ZnSiCS (R3m)

The starting structure is that of GaP (F-43m), with Ga replaced by equal parts of Zn and Si and P replaced by equal parts of C and S in one ordered arrangement.

Our DFT code relaxed the cell in PBE+D3(BJ), with our DFT code's soft PAW datasets, plane waves to 420 eV, Gaussian smearing of 0.1 eV.

Computing times, on virtual CPUs of a shared Intel Xeon (Granite Rapids) server
Method | k-points | One run
PBE+D3(BJ) (our DFT code) | 12×12×12 | 70 s on 1 CPU
r2SCAN+D3(BJ) (GPAW) | 12×12×12 | not given
One run is the wall time to compute the 4-atom cell from scratch, at fixed geometry with those k-points, plus any analysis of its bands, orbitals and charges, which differs between methods.

The density of states is a broadened average over interpolated bands, and can be 20% or more from the value at the Fermi level itself. PBE+D3(BJ): This metal's shear constants change too much with the k-mesh or smearing to give. The formation energy's elemental references include diamond-cubic C and the S8 molecule. The Fermi velocity is from interpolated bands, which at times puts it 10 to 20% too low.

data_ZnSiCS
_symmetry_space_group_name_H-M 'R3m'
_symmetry_Int_Tables_number 160
_cell_length_a 3.472
_cell_length_b 3.472
_cell_length_c 17.713
_cell_angle_alpha 90
_cell_angle_beta 90
_cell_angle_gamma 120
loop_
_atom_site_label
_atom_site_fract_x
_atom_site_fract_y
_atom_site_fract_z
C1 0 0 0.6237
Si1 0 0 0.526
S1 0 0 0.1262
Zn1 0 0 0.9741

Formation energy (eV/atom): PBE+D3(BJ) gives 0.248
Volume per atom (Å³): PBE+D3(BJ) gives 15.41
Bulk modulus (GPa): PBE+D3(BJ) gives 69
Density of states at E_F (states/eV per atom): PBE+D3(BJ) gives 0.22
Highest phonon at Γ (cm⁻¹): PBE+D3(BJ) gives 877
Mean Fermi velocity (10⁵ m/s): PBE+D3(BJ) gives 3.4

It has no band gap in PBE+D3(BJ), and the states at the Fermi level are mainly C p and Si p.

At 0 K, PBE+D3(BJ) finds no imaginary vibration at the zone centre. In PBE+D3(BJ) it is unstable against its elements.